Relaxed structures: Nb6CN5

In Nb6CN5, one N atom in 20 (site 2 of 3) was replaced by O or P. All runs used one cell of 48 atoms, in which the atoms and the lattice relaxed.

Nb6CN5 (P-6m2), relaxed in r2SCAN+rVV10:
{"group": "P-6m2", "cell": {"a": 2.964, "c": 17.2}, "sites": [["C", "1a", 0, 0, 0], ["N", "1b", 0, 0, 0.5], ["N", "2g", 0, 0, 0.1689], ["N", "2g", 0, 0, 0.334], ["Nb", "2h", "1/3", "2/3", 0.0825], ["Nb", "2h", "1/3", "2/3", 0.25], ["Nb", "2h", "1/3", "2/3", 0.4166]]}

Nb6CN5 (P-6m2), relaxed in HSE06:
{"group": "P-6m2", "cell": {"a": 2.951, "c": 17.115}, "sites": [["C", "1a", 0, 0, 0], ["N", "1b", 0, 0, 0.5], ["N", "2g", 0, 0, 0.1686], ["N", "2g", 0, 0, 0.3337], ["Nb", "2h", "1/3", "2/3", 0.0824], ["Nb", "2h", "1/3", "2/3", 0.2499], ["Nb", "2h", "1/3", "2/3", 0.4166]]}

Nb6CN5 (P-6m2), relaxed in HSEsol:
{"group": "P-6m2", "cell": {"a": 2.936, "c": 17.03}, "sites": [["C", "1a", 0, 0, 0], ["N", "1b", 0, 0, 0.5], ["N", "2g", 0, 0, 0.1686], ["N", "2g", 0, 0, 0.3337], ["Nb", "2h", "1/3", "2/3", 0.0825], ["Nb", "2h", "1/3", "2/3", 0.25], ["Nb", "2h", "1/3", "2/3", 0.4166]]}

O substituting for N (site 2 of 3) in Nb6CN5 (P-6m2), 1 in 20, relaxed in r2SCAN:
{"group": "P3m1", "cell": {"a": 5.936, "c": 17.261}, "sites": [["C", "1b", "1/3", "2/3", 0.9998], ["C", "3d", 0.3332, 0.1666, 0.9999], ["N", "1b", "1/3", "2/3", 0.1697], ["N", "1b", "1/3", "2/3", 0.4994], ["N", "1b", "1/3", "2/3", 0.666], ["N", "1b", "1/3", "2/3", 0.8311], ["N", "3d", 0.3333, 0.1666, 0.666], ["N", "3d", 0.3333, 0.1667, 0.8311], ["N", "3d", 0.3338, 0.1669, 0.3341], ["N", "3d", 0.3345, 0.1673, 0.4997], ["N", "3d", 0.3347, 0.1673, 0.1693], ["Nb", "1a", 0, 0, 0.0818], ["Nb", "1a", 0, 0, 0.25], ["Nb", "1a", 0, 0, 0.4168], ["Nb", "1a", 0, 0, 0.5838], ["Nb", "1a", 0, 0, 0.7502], ["Nb", "1a", 0, 0, 0.9174], ["Nb", "3d", 0, 0.5, 0.7502], ["Nb", "3d", 0, 0.5, 0.9174], ["Nb", "3d", 0.0001, 0.5001, 0.0819], ["Nb", "3d", 0.0002, 0.5001, 0.5838], ["Nb", "3d", 0.5015, 0.0031, 0.249], ["Nb", "3d", 0.5016, 0.0032, 0.4177], ["O", "1b", "1/3", "2/3", 0.334]]}

O substituting for N (site 2 of 3) in Nb6CN5 (P-6m2), 1 in 20, relaxed in PBEsol:
{"group": "P3m1", "cell": {"a": 5.897, "c": 17.146}, "sites": [["C", "1b", "1/3", "2/3", 0.9998], ["C", "3d", 0.3332, 0.1666, 0.9999], ["N", "1b", "1/3", "2/3", 0.1694], ["N", "1b", "1/3", "2/3", 0.4996], ["N", "1b", "1/3", "2/3", 0.6661], ["N", "1b", "1/3", "2/3", 0.8311], ["N", "3d", 0.3333, 0.1666, 0.6661], ["N", "3d", 0.3333, 0.1667, 0.8311], ["N", "3d", 0.3338, 0.1669, 0.334], ["N", "3d", 0.3345, 0.1672, 0.4999], ["N", "3d", 0.3346, 0.1673, 0.1691], ["Nb", "1a", 0, 0, 0.0822], ["Nb", "1a", 0, 0, 0.2501], ["Nb", "1a", 0, 0, 0.4168], ["Nb", "1a", 0, 0, 0.5838], ["Nb", "1a", 0, 0, 0.7501], ["Nb", "1a", 0, 0, 0.9171], ["Nb", "3d", 0, 0.5, 0.9171], ["Nb", "3d", 0.0001, 0.5001, 0.0823], ["Nb", "3d", 0.0002, 0.5001, 0.5837], ["Nb", "3d", 0.5, 0, 0.7501], ["Nb", "3d", 0.5014, 0.0029, 0.2492], ["Nb", "3d", 0.5015, 0.003, 0.4176], ["O", "1b", "1/3", "2/3", 0.3339]]}

O substituting for N (site 2 of 3) in Nb6CN5 (P-6m2), 1 in 20, relaxed in r2SCAN+rVV10:
{"group": "P3m1", "cell": {"a": 5.924, "c": 17.237}, "sites": [["C", "1b", "1/3", "2/3", 0.9998], ["C", "3d", 0.3332, 0.1666, 0.9999], ["N", "1b", "1/3", "2/3", 0.1696], ["N", "1b", "1/3", "2/3", 0.4995], ["N", "1b", "1/3", "2/3", 0.666], ["N", "1b", "1/3", "2/3", 0.8311], ["N", "3d", 0.3333, 0.1666, 0.666], ["N", "3d", 0.3333, 0.1667, 0.8311], ["N", "3d", 0.3338, 0.1669, 0.3341], ["N", "3d", 0.3345, 0.1672, 0.4997], ["N", "3d", 0.3346, 0.1673, 0.1693], ["Nb", "1a", 0, 0, 0.0819], ["Nb", "1a", 0, 0, 0.25], ["Nb", "1a", 0, 0, 0.4168], ["Nb", "1a", 0, 0, 0.5838], ["Nb", "1a", 0, 0, 0.7502], ["Nb", "1a", 0, 0, 0.9173], ["Nb", "3d", 0, 0.5, 0.7502], ["Nb", "3d", 0, 0.5, 0.9173], ["Nb", "3d", 0.0001, 0.5001, 0.0819], ["Nb", "3d", 0.0001, 0.5001, 0.5838], ["Nb", "3d", 0.5015, 0.003, 0.2491], ["Nb", "3d", 0.5015, 0.0031, 0.4177], ["O", "1b", "1/3", "2/3", 0.334]]}

O substituting for N (site 2 of 3) in Nb6CN5 (P-6m2), 1 in 20, relaxed in HSE06:
{"group": "P3m1", "cell": {"a": 5.899, "c": 17.153}, "sites": [["C", "1b", "1/3", "2/3", 0.9998], ["C", "3d", 0.3332, 0.1666, 0.9999], ["N", "1b", "1/3", "2/3", 0.1696], ["N", "1b", "1/3", "2/3", 0.4993], ["N", "1b", "1/3", "2/3", 0.6659], ["N", "1b", "1/3", "2/3", 0.8313], ["N", "3d", 0.3333, 0.1666, 0.6659], ["N", "3d", 0.3333, 0.1666, 0.8313], ["N", "3d", 0.3339, 0.1669, 0.3342], ["N", "3d", 0.3345, 0.1673, 0.4996], ["N", "3d", 0.3347, 0.1673, 0.1693], ["Nb", "1a", 0, 0, 0.0818], ["Nb", "1a", 0, 0, 0.25], ["Nb", "1a", 0, 0, 0.4168], ["Nb", "1a", 0, 0, 0.5838], ["Nb", "1a", 0, 0, 0.7502], ["Nb", "1a", 0, 0, 0.9174], ["Nb", "3d", 0, 0.5, 0.7502], ["Nb", "3d", 0, 0.5, 0.9174], ["Nb", "3d", 0.0001, 0.5001, 0.0818], ["Nb", "3d", 0.0001, 0.5001, 0.5838], ["Nb", "3d", 0.5015, 0.003, 0.249], ["Nb", "3d", 0.5015, 0.0031, 0.4177], ["O", "1b", "1/3", "2/3", 0.3341]]}

O substituting for N (site 2 of 3) in Nb6CN5 (P-6m2), 1 in 20, relaxed in HSEsol:
{"group": "P3m1", "cell": {"a": 5.868, "c": 17.066}, "sites": [["C", "1b", "1/3", "2/3", 0.9998], ["C", "3d", 0.3332, 0.1666, 0.9999], ["N", "1b", "1/3", "2/3", 0.1696], ["N", "1b", "1/3", "2/3", 0.4994], ["N", "1b", "1/3", "2/3", 0.666], ["N", "1b", "1/3", "2/3", 0.8313], ["N", "3d", 0.3333, 0.1666, 0.6659], ["N", "3d", 0.3333, 0.1666, 0.8313], ["N", "3d", 0.3338, 0.1669, 0.3341], ["N", "3d", 0.3345, 0.1672, 0.4996], ["N", "3d", 0.3346, 0.1673, 0.1693], ["Nb", "1a", 0, 0, 0.082], ["Nb", "1a", 0, 0, 0.25], ["Nb", "1a", 0, 0, 0.4168], ["Nb", "1a", 0, 0, 0.5838], ["Nb", "1a", 0, 0, 0.7501], ["Nb", "1a", 0, 0, 0.9173], ["Nb", "3d", 0, 0.5, 0.7501], ["Nb", "3d", 0, 0.5, 0.9173], ["Nb", "3d", 0.0001, 0.5001, 0.082], ["Nb", "3d", 0.0001, 0.5001, 0.5838], ["Nb", "3d", 0.5014, 0.0028, 0.2491], ["Nb", "3d", 0.5014, 0.0029, 0.4176], ["O", "1b", "1/3", "2/3", 0.334]]}

P substituting for N (site 2 of 3) in Nb6CN5 (P-6m2), 1 in 20, relaxed in r2SCAN:
{"group": "P3m1", "cell": {"a": 5.98, "c": 17.336}, "sites": [["C", "1b", "1/3", "2/3", 0.9984], ["C", "3d", 0.3329, 0.1664, 0.9985], ["N", "1b", "1/3", "2/3", 0.1647], ["N", "1b", "1/3", "2/3", 0.5042], ["N", "1b", "1/3", "2/3", 0.6677], ["N", "1b", "1/3", "2/3", 0.831], ["N", "3d", 0.3288, 0.1644, 0.1659], ["N", "3d", 0.3292, 0.1646, 0.5032], ["N", "3d", 0.3325, 0.1662, 0.6676], ["N", "3d", 0.3334, 0.1667, 0.8311], ["N", "3d", 0.3364, 0.1682, 0.3342], ["Nb", "1a", 0, 0, 0.0807], ["Nb", "1a", 0, 0, 0.2495], ["Nb", "1a", 0, 0, 0.4171], ["Nb", "1a", 0, 0, 0.5852], ["Nb", "1a", 0, 0, 0.7507], ["Nb", "1a", 0, 0, 0.9169], ["Nb", "3d", 0.0012, 0.5006, 0.5856], ["Nb", "3d", 0.0015, 0.5008, 0.0801], ["Nb", "3d", 0.5, 0.0001, 0.7507], ["Nb", "3d", 0.5001, 0.0003, 0.9168], ["Nb", "3d", 0.5065, 0.013, 0.2458], ["Nb", "3d", 0.5068, 0.0135, 0.4207], ["P", "1b", "1/3", "2/3", 0.3336]]}

P substituting for N (site 2 of 3) in Nb6CN5 (P-6m2), 1 in 20, relaxed in PBEsol:
{"group": "P3m1", "cell": {"a": 5.939, "c": 17.229}, "sites": [["C", "1b", "1/3", "2/3", 0.9984], ["C", "3d", 0.333, 0.1665, 0.9984], ["N", "1b", "1/3", "2/3", 0.1651], ["N", "1b", "1/3", "2/3", 0.5038], ["N", "1b", "1/3", "2/3", 0.6676], ["N", "1b", "1/3", "2/3", 0.831], ["N", "3d", 0.3285, 0.1643, 0.1657], ["N", "3d", 0.3288, 0.1644, 0.5034], ["N", "3d", 0.3326, 0.1663, 0.6676], ["N", "3d", 0.3334, 0.1667, 0.8311], ["N", "3d", 0.3362, 0.1681, 0.3342], ["Nb", "1a", 0, 0, 0.0809], ["Nb", "1a", 0, 0, 0.2495], ["Nb", "1a", 0, 0, 0.4172], ["Nb", "1a", 0, 0, 0.5852], ["Nb", "1a", 0, 0, 0.7507], ["Nb", "1a", 0, 0, 0.9165], ["Nb", "3d", 0.001, 0.5005, 0.5856], ["Nb", "3d", 0.0013, 0.5007, 0.0804], ["Nb", "3d", 0.5, 0.0001, 0.7506], ["Nb", "3d", 0.5001, 0.0002, 0.9164], ["Nb", "3d", 0.5067, 0.0133, 0.2458], ["Nb", "3d", 0.5069, 0.0137, 0.4209], ["P", "1b", "1/3", "2/3", 0.3336]]}

P substituting for N (site 2 of 3) in Nb6CN5 (P-6m2), 1 in 20, relaxed in r2SCAN+rVV10:
{"group": "P3m1", "cell": {"a": 5.967, "c": 17.313}, "sites": [["C", "1b", "1/3", "2/3", 0.9984], ["C", "3d", 0.3329, 0.1664, 0.9985], ["N", "1b", "1/3", "2/3", 0.1648], ["N", "1b", "1/3", "2/3", 0.5041], ["N", "1b", "1/3", "2/3", 0.6677], ["N", "1b", "1/3", "2/3", 0.8311], ["N", "3d", 0.3287, 0.1644, 0.1658], ["N", "3d", 0.3291, 0.1645, 0.5032], ["N", "3d", 0.3325, 0.1663, 0.6676], ["N", "3d", 0.3334, 0.1667, 0.8311], ["N", "3d", 0.3364, 0.1682, 0.3342], ["Nb", "1a", 0, 0, 0.0808], ["Nb", "1a", 0, 0, 0.2495], ["Nb", "1a", 0, 0, 0.4171], ["Nb", "1a", 0, 0, 0.5852], ["Nb", "1a", 0, 0, 0.7507], ["Nb", "1a", 0, 0, 0.9168], ["Nb", "3d", 0.0011, 0.5006, 0.5856], ["Nb", "3d", 0.0015, 0.5007, 0.0802], ["Nb", "3d", 0.5, 0.0001, 0.7507], ["Nb", "3d", 0.5001, 0.0003, 0.9167], ["Nb", "3d", 0.5065, 0.013, 0.2458], ["Nb", "3d", 0.5067, 0.0134, 0.4208], ["P", "1b", "1/3", "2/3", 0.3336]]}

P substituting for N (site 2 of 3) in Nb6CN5 (P-6m2), 1 in 20, relaxed in HSE06:
{"group": "P3m1", "cell": {"a": 5.942, "c": 17.23}, "sites": [["C", "1b", "1/3", "2/3", 0.9984], ["C", "3d", 0.3328, 0.1664, 0.9985], ["N", "1b", "1/3", "2/3", 0.1646], ["N", "1b", "1/3", "2/3", 0.504], ["N", "1b", "1/3", "2/3", 0.6678], ["N", "1b", "1/3", "2/3", 0.8313], ["N", "3d", 0.3289, 0.1645, 0.1656], ["N", "3d", 0.3294, 0.1647, 0.5031], ["N", "3d", 0.3326, 0.1663, 0.6678], ["N", "3d", 0.3334, 0.1667, 0.8314], ["N", "3d", 0.3366, 0.1683, 0.3339], ["Nb", "1a", 0, 0, 0.0807], ["Nb", "1a", 0, 0, 0.2494], ["Nb", "1a", 0, 0, 0.4171], ["Nb", "1a", 0, 0, 0.5852], ["Nb", "1a", 0, 0, 0.7508], ["Nb", "1a", 0, 0, 0.917], ["Nb", "3d", 0.0011, 0.5006, 0.5856], ["Nb", "3d", 0.0016, 0.5008, 0.0801], ["Nb", "3d", 0.5001, 0.0001, 0.7508], ["Nb", "3d", 0.5001, 0.0003, 0.9168], ["Nb", "3d", 0.5065, 0.0131, 0.2457], ["Nb", "3d", 0.5067, 0.0135, 0.4208], ["P", "1b", "1/3", "2/3", 0.3335]]}

P substituting for N (site 2 of 3) in Nb6CN5 (P-6m2), 1 in 20, relaxed in HSEsol:
{"group": "P3m1", "cell": {"a": 5.911, "c": 17.145}, "sites": [["C", "1b", "1/3", "2/3", 0.9984], ["C", "3d", 0.3328, 0.1664, 0.9985], ["N", "1b", "1/3", "2/3", 0.1647], ["N", "1b", "1/3", "2/3", 0.5039], ["N", "1b", "1/3", "2/3", 0.6678], ["N", "1b", "1/3", "2/3", 0.8313], ["N", "3d", 0.3288, 0.1644, 0.1655], ["N", "3d", 0.3292, 0.1646, 0.5032], ["N", "3d", 0.3326, 0.1663, 0.6677], ["N", "3d", 0.3334, 0.1667, 0.8314], ["N", "3d", 0.3366, 0.1683, 0.3339], ["Nb", "1a", 0, 0, 0.0808], ["Nb", "1a", 0, 0, 0.2495], ["Nb", "1a", 0, 0, 0.4171], ["Nb", "1a", 0, 0, 0.5852], ["Nb", "1a", 0, 0, 0.7508], ["Nb", "1a", 0, 0, 0.9168], ["Nb", "3d", 0.0011, 0.5005, 0.5856], ["Nb", "3d", 0.0015, 0.5007, 0.0802], ["Nb", "3d", 0.5001, 0.0001, 0.7507], ["Nb", "3d", 0.5001, 0.0003, 0.9167], ["Nb", "3d", 0.5066, 0.0131, 0.2457], ["Nb", "3d", 0.5067, 0.0135, 0.4208], ["P", "1b", "1/3", "2/3", 0.3335]]}
